Relaxed structures: W2SSeTe2

In W2SSeTe2, one S atom in 4 was replaced by P, Cl or As. All runs used one cell of 24 atoms, in which the atoms and the lattice relaxed.

W2SSeTe2 (P3m1), relaxed in r2SCAN+D3(BJ) (VASP):
{"group": "P3m1", "cell": {"a": 3.372, "c": 13.466}, "sites": [["S", "1a", 0, 0, 0.6331], ["Se", "1a", 0, 0, 0.866], ["Te", "1c", "2/3", "1/3", 0.114], ["Te", "1c", "2/3", "1/3", 0.3912], ["W", "1a", 0, 0, 0.2525], ["W", "1c", "2/3", "1/3", 0.7432]]}

P substituting for S in W2SSeTe2 (P3m1), 1 in 4, relaxed in r2SCAN+D3(BJ) (VASP):
{"group": "P3m1", "cell": {"a": 6.773, "c": 13.278}, "sites": [["P", "1a", 0, 0, 0.3707], ["S", "3d", 0.5005, 0.001, 0.3701], ["Se", "1a", 0, 0, 0.1356], ["Se", "3d", 0.0025, 0.5012, 0.1361], ["Te", "1b", "1/3", "2/3", 0.6049], ["Te", "1b", "1/3", "2/3", 0.884], ["Te", "3d", 0.3322, 0.1661, 0.6041], ["Te", "3d", 0.3334, 0.1667, 0.8848], ["W", "1a", 0, 0, 0.7444], ["W", "1b", "1/3", "2/3", 0.2609], ["W", "3d", 0.3323, 0.1662, 0.2605], ["W", "3d", 0.5006, 0.0012, 0.7442]]}

P substituting for S in W2SSeTe2 (P3m1), 1 in 4, relaxed in rev-vdW-DF2 (VASP):
{"group": "P3m1", "cell": {"a": 6.774, "c": 13.268}, "sites": [["P", "1a", 0, 0, 0.3728], ["S", "3d", 0.5005, 0.0009, 0.3715], ["Se", "1a", 0, 0, 0.1344], ["Se", "3d", 0.0024, 0.5012, 0.1345], ["Te", "1b", "1/3", "2/3", 0.6031], ["Te", "1b", "1/3", "2/3", 0.8857], ["Te", "3d", 0.3321, 0.1661, 0.6019], ["Te", "3d", 0.3333, 0.1666, 0.8868], ["W", "1a", 0, 0, 0.7443], ["W", "1b", "1/3", "2/3", 0.2611], ["W", "3d", 0.3327, 0.1663, 0.2608], ["W", "3d", 0.5008, 0.0017, 0.7441]]}

Cl substituting for S in W2SSeTe2 (P3m1), 1 in 4, relaxed in r2SCAN+D3(BJ) (VASP):
{"group": "P3m1", "cell": {"a": 6.787, "c": 13.447}, "sites": [["Cl", "1a", 0, 0, 0.3707], ["S", "3d", 0.0009, 0.5005, 0.3652], ["Se", "1a", 0, 0, 0.1396], ["Se", "3d", 0.5004, 0.0008, 0.1326], ["Te", "1b", "1/3", "2/3", 0.6094], ["Te", "1b", "1/3", "2/3", 0.8859], ["Te", "3d", 0.3332, 0.1666, 0.8859], ["Te", "3d", 0.3335, 0.1667, 0.6097], ["W", "1a", 0, 0, 0.7478], ["W", "1b", "1/3", "2/3", 0.2555], ["W", "3d", 0.0002, 0.5001, 0.7478], ["W", "3d", 0.3469, 0.1735, 0.2558]]}

Cl substituting for S in W2SSeTe2 (P3m1), 1 in 4, relaxed in rev-vdW-DF2 (VASP):
{"group": "P3m1", "cell": {"a": 6.792, "c": 13.436}, "sites": [["Cl", "1a", 0, 0, 0.3709], ["S", "3d", 0.0009, 0.5005, 0.3667], ["Se", "1a", 0, 0, 0.1376], ["Se", "3d", 0.5003, 0.0005, 0.1309], ["Te", "1b", "1/3", "2/3", 0.6078], ["Te", "1b", "1/3", "2/3", 0.8878], ["Te", "3d", 0.3333, 0.1666, 0.8878], ["Te", "3d", 0.3335, 0.1667, 0.6081], ["W", "1a", 0, 0, 0.748], ["W", "1b", "1/3", "2/3", 0.2557], ["W", "3d", 0.0002, 0.5001, 0.748], ["W", "3d", 0.3471, 0.1736, 0.2559]]}

Cl substituting for S in W2SSeTe2 (P3m1), 1 in 4, relaxed in HSE06+D3(BJ) (VASP):
{"group": "P3m1", "cell": {"a": 6.632, "c": 12.841}, "sites": [["Cl", "1a", 0, 0, 0.3733], ["S", "3d", 0.0014, 0.5007, 0.371], ["Se", "1a", 0, 0, 0.1323], ["Se", "3d", 0.5001, 0.0001, 0.126], ["Te", "1b", "1/3", "2/3", 0.6033], ["Te", "1b", "1/3", "2/3", 0.8933], ["Te", "3d", 0.3332, 0.1666, 0.8932], ["Te", "3d", 0.3336, 0.1668, 0.6038], ["W", "1a", 0, 0, 0.7486], ["W", "1b", "1/3", "2/3", 0.2554], ["W", "3d", 0.0004, 0.5002, 0.7485], ["W", "3d", 0.3472, 0.1736, 0.2555]]}

As substituting for S in W2SSeTe2 (P3m1), 1 in 4, relaxed in r2SCAN+D3(BJ) (VASP):
{"group": "P3m1", "cell": {"a": 6.786, "c": 13.307}, "sites": [["As", "1a", 0, 0, 0.3794], ["S", "3d", 0.5004, 0.0008, 0.3682], ["Se", "1a", 0, 0, 0.1374], ["Se", "3d", 0.0028, 0.5014, 0.1345], ["Te", "1b", "1/3", "2/3", 0.6056], ["Te", "1b", "1/3", "2/3", 0.8844], ["Te", "3d", 0.3328, 0.1664, 0.6053], ["Te", "3d", 0.3332, 0.1666, 0.8848], ["W", "1a", 0, 0, 0.7448], ["W", "1b", "1/3", "2/3", 0.2594], ["W", "3d", 0.3369, 0.1685, 0.2588], ["W", "3d", 0.5003, 0.0006, 0.7448]]}

As substituting for S in W2SSeTe2 (P3m1), 1 in 4, relaxed in rev-vdW-DF2 (VASP):
{"group": "P3m1", "cell": {"a": 6.789, "c": 13.299}, "sites": [["As", "1a", 0, 0, 0.3815], ["S", "3d", 0.5004, 0.0008, 0.3694], ["Se", "1a", 0, 0, 0.1359], ["Se", "3d", 0.0028, 0.5014, 0.1328], ["Te", "1b", "1/3", "2/3", 0.6037], ["Te", "1b", "1/3", "2/3", 0.8863], ["Te", "3d", 0.3328, 0.1664, 0.6034], ["Te", "3d", 0.3332, 0.1666, 0.8867], ["W", "1a", 0, 0, 0.7448], ["W", "1b", "1/3", "2/3", 0.2595], ["W", "3d", 0.3372, 0.1686, 0.2589], ["W", "3d", 0.5003, 0.0005, 0.7449]]}
